Relaxed structures: Ge4SSeTe2

Sheets with different numbers of (001) layers were taken from layered Ge4SSeTe2, stacked as in the bulk. Indices refer to the conventional cell of the ordered crystal (Pm). Each sheet stands free in vacuum, and its atoms and in-plane lattice relaxed.

Ge4SSeTe2 (Pm), relaxed in rev-vdW-DF2 (VASP):
{"group": "Pm", "cell": {"a": 4.458, "b": 4.012, "c": 11.39, "beta": 90.65}, "sites": [["Ge", "1a", 0.655, 0, 0.6216], ["Ge", "1a", 0.8631, 0, 0.1243], ["Ge", "1b", 0.0663, 0.5, 0.8572], ["Ge", "1b", 0.431, 0.5, 0.3713], ["S", "1b", 0.0004, 0.5, 0.6477], ["Se", "1b", 0.4838, 0.5, 0.1483], ["Te", "1a", 0.0009, 0, 0.3671], ["Te", "1a", 0.4996, 0, 0.8624]]}

Ge4SSeTe2 (Pm), relaxed in LDA (GPAW):
{"group": "Pm", "cell": {"a": 4.257, "b": 3.946, "c": 11.013, "beta": 90.68}, "sites": [["Ge", "1a", 0.6581, 0, 0.6161], ["Ge", "1a", 0.8596, 0, 0.1186], ["Ge", "1b", 0.0591, 0.5, 0.8597], ["Ge", "1b", 0.4388, 0.5, 0.376], ["S", "1b", 0.0115, 0.5, 0.6455], ["Se", "1b", 0.4712, 0.5, 0.148], ["Te", "1a", 0.5067, 0, 0.8662], ["Te", "1a", 0.995, 0, 0.3699]]}

A sheet of Ge4SSeTe2 (Pm), 1 layer, relaxed in LDA (GPAW):
8
Lattice="3.9757 0 0 0 4.1869 0 0 0 21.41" pbc="T T F"
Se 1.988 2.023 6.733
Ge 0 3.742 6.725
Ge 1.988 1.817 9.226
Te 0 4.102 9.401
Ge 0 2.523 12.22
S 1.988 4.078 12.336
Ge 1.988 0.103 14.676
Te 0 2.017 14.92

A sheet of Ge4SSeTe2 (Pm), 2 layers, relaxed in LDA (GPAW):
16
Lattice="3.9522 0 0 0 4.2427 0 0 0 32.804" pbc="T T F"
Ge 0 3.824 6.931
Se 1.976 2.11 6.983
Ge 1.976 1.887 9.481
Te 0 4.22 9.603
Ge 0 2.534 12.328
S 1.976 4.057 12.605
Ge 1.976 0.023 14.978
Te 0 1.928 15.003
Ge 0 3.57 17.817
Se 1.976 1.897 18.095
Te 0 4.043 20.517
Ge 1.976 1.689 20.623
Ge 0 2.494 23.328
S 1.976 4.037 23.478
Ge 1.976 0.026 25.817
Te 0 1.941 26.038
